Computed properties of Ti6NiAl (Pm-3)

Ti6NiAl was modelled from V6NiAl (Pm-3) by replacing V by Ti.

Structure relaxed by r2SCAN in our DFT code. Relaxed separately: PBEsol (our DFT code) and the machine-learned potential PET-OMat-S.

Computing times, on virtual CPUs of a shared AMD EPYC server
Method | k-points | One run
r2SCAN (our DFT code) | 8×8×8 | 45 s on 1 CPU
PBEsol (our DFT code) | 8×8×8 | 31 s on 1 CPU
MS-PBEl (VASP) | 8×8×8 | not given
r2SCAN+rVV10 (our DFT code) | 8×8×8 | 26 s on 1 CPU
PET-OMat-S | n/a | under 1 s on 1 CPU
One run is the wall time to compute the 8-atom cell from scratch, at fixed geometry with those k-points, plus any analysis of its bands, orbitals and charges, which differs between methods.

The properties listed below are for a state with no moment on Ni. The density of states is a broadened average over interpolated bands, and can be 20% or more from the value at the Fermi level itself.

The crystal is cubic (Pm-3). Its primitive cell in JSON:
{"lattice_angstrom": [[5.0077, 0.0, 0.0], [0.0, 5.0077, 0.0], [0.0, 0.0, 5.0077]], "species": ["Al", "Ti", "Ti", "Ti", "Ti", "Ti", "Ti", "Ni"], "fractional": [[0.5, 0.5, 0.5], [0.241, 0.0, 0.5], [0.759, 0.0, 0.5], [0.5, 0.241, 0.0], [0.5, 0.759, 0.0], [0.0, 0.5, 0.241], [0.0, 0.5, 0.759], [0.0, 0.0, 0.0]]}

Formation energy (eV/atom): r2SCAN gives −0.202, PBEsol gives −0.218, PET-OMat-S gives −0.206
Volume per atom (Å³): r2SCAN gives 15.70, PBEsol gives 15.26, PET-OMat-S gives 15.86
Bulk modulus (GPa): r2SCAN gives 126, PBEsol gives 129, PET-OMat-S gives 113
Density of states at E_F (states/eV per atom): r2SCAN gives 1.23, PBEsol gives 1.33
Shear modulus (GPa): r2SCAN gives 34, PBEsol gives 38, PET-OMat-S gives 45

It has no band gap in r2SCAN, and the states at the Fermi level are mainly Ti d.

At 0 K, PBEsol finds no imaginary vibration at the zone centre, though PET-OMat-S finds a vibration that is very soft or unstable.